Relaxed structures: Ga8P3As3Sb2

In Ga8P3As3Sb2, one Ga atom in 16 (next to 4 P) was replaced by Si, Ge or Er. All runs used one cell of 32 atoms, in which the atoms and the lattice relaxed.

Ga8P3As3Sb2 (Amm2), relaxed in PBEsol:
{"group": "Amm2", "cell": {"a": 4.026, "b": 8.056, "c": 22.674}, "sites": [["As", "2b", 0.5, 0, 0.8115], ["As", "4d", 0, 0.2476, 0.1864], ["Ga", "2a", 0, 0, 0.0037], ["Ga", "2a", 0, 0, 0.2481], ["Ga", "2a", 0, 0, 0.4878], ["Ga", "2a", 0, 0, 0.7488], ["Ga", "4e", 0.5, 0.2308, 0.8811], ["Ga", "4e", 0.5, 0.2359, 0.1243], ["P", "2b", 0.5, 0, 0.0624], ["P", "4d", 0, 0.2363, 0.9388], ["Sb", "2b", 0.5, 0, 0.3184], ["Sb", "2b", 0.5, 0, 0.5582]]}

Si substituting for Ga (next to 4 P) in Ga8P3As3Sb2 (Amm2), 1 in 16, relaxed in PBEsol:
32
Lattice="8.0927 0 0 0 -8.1118 0 4.0463 -4.0559 -11.1505" pbc="T T T"
Si 4.046 -4.056 -11.072
Ga 8.093 -4.056 -11.076
Sb 6.041 -8.112 -9.863
Sb 10.145 -8.112 -9.863
P 6.007 -4.056 -9.825
P 10.179 -4.056 -9.825
Ga 6.029 -10.261 -8.401
Ga 10.157 -10.261 -8.401
Ga 6.029 -5.963 -8.401
Ga 10.157 -5.963 -8.401
As 8.093 -10.194 -7.052
As 8.093 -6.03 -7.052
As 4.046 -10.19 -6.957
As 4.046 -6.033 -6.957
Ga 8.093 -8.112 -5.679
Ga 4.046 -8.112 -5.614
Ga 8.093 -4.056 -5.623
Ga 4.046 -4.056 -5.508
As 2.009 -8.112 -4.237
As 6.084 -8.112 -4.237
Sb 1.972 -4.056 -3.968
Sb 6.121 -4.056 -3.968
Ga 2.019 -6.287 -2.624
Ga 6.074 -6.287 -2.624
Ga 2.019 -1.825 -2.624
Ga 6.074 -1.825 -2.624
P 4.046 -6.195 -1.361
P 4.046 -1.917 -1.361
P 8.093 -6.278 -1.305
P 8.093 -1.834 -1.305
Ga 4.046 -4.056 -0.257
Ga 8.093 -4.056 -0.34

Si substituting for Ga (next to 4 P) in Ga8P3As3Sb2 (Amm2), 1 in 16, relaxed in r2SCAN:
32
Lattice="8.0859 0 0 0 -8.1463 0 4.043 -4.0731 -11.1991" pbc="T T T"
Si 4.043 -4.073 -11.139
Ga 8.086 -4.073 -11.135
Sb 6.026 -8.146 -9.903
Sb 10.146 -8.146 -9.903
P 5.996 -4.073 -9.858
P 10.176 -4.073 -9.858
Ga 6.025 -10.296 -8.436
Ga 10.146 -10.296 -8.436
Ga 6.025 -5.996 -8.436
Ga 10.146 -5.996 -8.436
As 8.086 -10.235 -7.075
As 8.086 -6.058 -7.075
As 4.043 -10.229 -6.987
As 4.043 -6.064 -6.987
Ga 8.086 -8.146 -5.693
Ga 8.086 -4.073 -5.655
Ga 4.043 -8.146 -5.632
Ga 4.043 -4.073 -5.551
As 2.009 -8.146 -4.243
As 6.077 -8.146 -4.243
Sb 1.975 -4.073 -4
Sb 6.111 -4.073 -4
Ga 2.015 -6.304 -2.642
Ga 6.071 -6.304 -2.642
Ga 2.015 -1.842 -2.642
Ga 6.071 -1.842 -2.642
P 4.043 -6.218 -1.365
P 4.043 -1.929 -1.365
P 8.086 -6.305 -1.304
P 8.086 -1.841 -1.304
Ga 8.086 -4.073 -0.359
Ga 4.043 -4.073 -0.239

Ge substituting for Ga (next to 4 P) in Ga8P3As3Sb2 (Amm2), 1 in 16, relaxed in PBEsol:
32
Lattice="8.1096 0 0 0 -8.1003 0 4.0548 -4.0501 -11.2598" pbc="T T T"
Ge 4.055 -4.05 -11.16
Ga 8.11 -4.05 -11.183
Sb 6.073 -8.1 -9.958
Sb 10.146 -8.1 -9.958
P 6.116 -4.05 -9.86
P 10.104 -4.05 -9.86
Ga 6.074 -10.234 -8.463
Ga 10.145 -10.234 -8.463
Ga 6.074 -5.967 -8.463
Ga 10.145 -5.967 -8.463
As 4.055 -10.16 -7.057
As 8.11 -10.154 -7.075
As 4.055 -6.04 -7.057
As 8.11 -6.047 -7.075
Ga 4.055 -8.1 -5.67
Ga 8.11 -8.1 -5.675
Ga 8.11 -4.05 -5.674
Ga 4.055 -4.05 -5.635
As 2.027 -8.1 -4.259
As 6.083 -8.1 -4.259
Sb 2.009 -4.05 -4.062
Sb 6.101 -4.05 -4.062
Ga 2.038 -6.25 -2.671
Ga 6.072 -6.25 -2.671
Ga 2.038 -1.85 -2.671
Ga 6.072 -1.85 -2.671
P 4.055 -6.186 -1.376
P 8.11 -6.188 -1.384
P 4.055 -1.914 -1.376
P 8.11 -1.912 -1.384
Ga 4.055 -4.05 -0.27
Ga 8.11 -4.05 -0.295

Ge substituting for Ga (next to 4 P) in Ga8P3As3Sb2 (Amm2), 1 in 16, relaxed in r2SCAN:
32
Lattice="8.1387 0 0 0 -8.1005 0 4.0693 -4.0502 -11.3118" pbc="T T T"
Ge 4.069 -4.05 -11.192
Ga 8.139 -4.05 -11.235
Sb 6.102 -8.1 -10
Sb 10.175 -8.1 -10
P 6.159 -4.05 -9.904
P 10.118 -4.05 -9.904
Ga 6.107 -10.234 -8.498
Ga 10.17 -10.234 -8.498
Ga 6.107 -5.967 -8.498
Ga 10.17 -5.967 -8.498
As 4.069 -10.158 -7.101
As 8.139 -10.148 -7.097
As 8.139 -6.053 -7.097
As 4.069 -6.043 -7.101
Ga 4.069 -8.1 -5.696
Ga 8.139 -8.1 -5.683
Ga 4.069 -4.05 -5.68
Ga 8.139 -4.05 -5.7
As 2.038 -8.1 -4.273
As 6.101 -8.1 -4.273
Sb 2.023 -4.05 -4.099
Sb 6.116 -4.05 -4.099
Ga 2.046 -6.243 -2.689
Ga 6.093 -6.243 -2.689
Ga 2.046 -1.858 -2.689
Ga 6.093 -1.858 -2.689
P 4.069 -6.185 -1.387
P 8.139 -6.187 -1.395
P 4.069 -1.916 -1.387
P 8.139 -1.914 -1.395
Ga 4.069 -4.05 -0.268
Ga 8.139 -4.05 -0.274

Er substituting for Ga (next to 4 P) in Ga8P3As3Sb2 (Amm2), 1 in 16, spin-polarized, relaxed in PBEsol:
32
Lattice="8.0812 0 0 0 -8.1236 0 4.0406 -4.0618 -11.5192" pbc="T T T"
Er 4.041 -4.062 -11.429
Ga 8.081 -4.062 -11.376
Sb 6.051 -8.124 -10.189
Sb 10.112 -8.124 -10.189
P 6.228 -4.062 -9.89
P 9.935 -4.062 -9.89
Ga 6.124 -10.225 -8.609
Ga 10.039 -10.225 -8.609
Ga 6.124 -6.022 -8.609
Ga 10.039 -6.022 -8.609
As 4.041 -10.132 -7.266
As 4.041 -6.116 -7.266
As 8.081 -10.112 -7.121
As 8.081 -6.135 -7.121
Ga 4.041 -4.062 -5.966
Ga 4.041 -8.124 -5.778
Ga 8.081 -4.062 -5.808
Ga 8.081 -8.124 -5.662
As 2.051 -8.124 -4.299
As 6.03 -8.124 -4.299
Sb 2.096 -4.062 -4.276
Sb 5.986 -4.062 -4.276
Ga 2.067 -6.194 -2.789
Ga 6.014 -6.194 -2.789
Ga 2.067 -1.929 -2.789
Ga 6.014 -1.929 -2.789
P 8.081 -6.048 -1.594
P 8.081 -2.076 -1.594
P 4.041 -6.198 -1.39
P 4.041 -1.925 -1.39
Ga 8.081 -4.062 -0.361
Ga 4.041 -4.062 -0.284
